Relaxed structures: YLuF6

One point defect at a time was put into YLuF6: F vacancy (next to 3 F, 2 Lu and 1 Y); Y vacancy; Lu vacancy. The perfect cell has 32 atoms. Its lattice was held, and the atoms relaxed.

A neutral F vacancy (next to 3 F, 2 Lu and 1 Y) in YLuF6 (P2/m), 32-atom cell, spin-polarized, relaxed in PBEsol (GPAW):
31
Lattice="-4.2926 0 6.7302 4.2937 0 6.7309 -4.2932 7.7719 -0.0004" pbc="T T T"
F -1.593 1.94 1.19
F -2.697 3.877 2.204
Lu -2.178 1.929 3.364
Lu -2.177 5.799 3.369
F -0.016 1.927 3.467
F -4.309 5.845 3.466
F 2.373 0 4.334
F -1.78 0 4.401
F -1.752 3.862 4.431
F 1.823 1.949 5.644
F -2.47 5.823 5.644
F -2.511 1.943 5.651
F -6.804 5.829 5.651
F 0.021 0 6.588
F 0.033 3.846 6.632
F -4.26 3.926 6.631
Y 2.173 0 6.739
Y -6.399 3.89 6.74
Y -2.105 3.882 6.74
Y -2.119 0 6.754
F -1.645 1.906 7.943
F -1.592 5.832 7.921
F -5.938 5.866 7.943
F 1.567 0 8.914
F -2.697 3.895 8.935
Lu -2.177 1.973 10.1
Lu -2.178 5.843 10.094
F -0.022 1.941 10.221
F -4.315 5.831 10.221
F -1.751 3.91 11.161
F 0.017 0 13.288

A neutral Y vacancy in YLuF6 (P2/m), 32-atom cell, spin-polarized, relaxed in PBEsol (GPAW):
{"group": "C2/m", "cell": {"a": 8.586, "b": 15.544, "c": 7.983, "beta": 122.53}, "sites": [["F", "4e", 0.25, 0.25, 0], ["F", "4h", 0, 0.1268, 0.5], ["F", "4h", 0, 0.3806, 0.5], ["F", "4i", 0.1251, 0.5, 0.817], ["F", "4i", 0.2, 0, 0.9015], ["F", "4i", 0.2486, 0.5, 0.4686], ["F", "8j", 0.0984, 0.2531, 0.3393], ["F", "8j", 0.1209, 0.3791, 0.1788], ["F", "8j", 0.1353, 0.1287, 0.1822], ["Lu", "8j", 0.2464, 0.1331, 0.4912], ["Y", "2b", 0, 0.5, 0], ["Y", "4g", 0, 0.2431, 0]]}
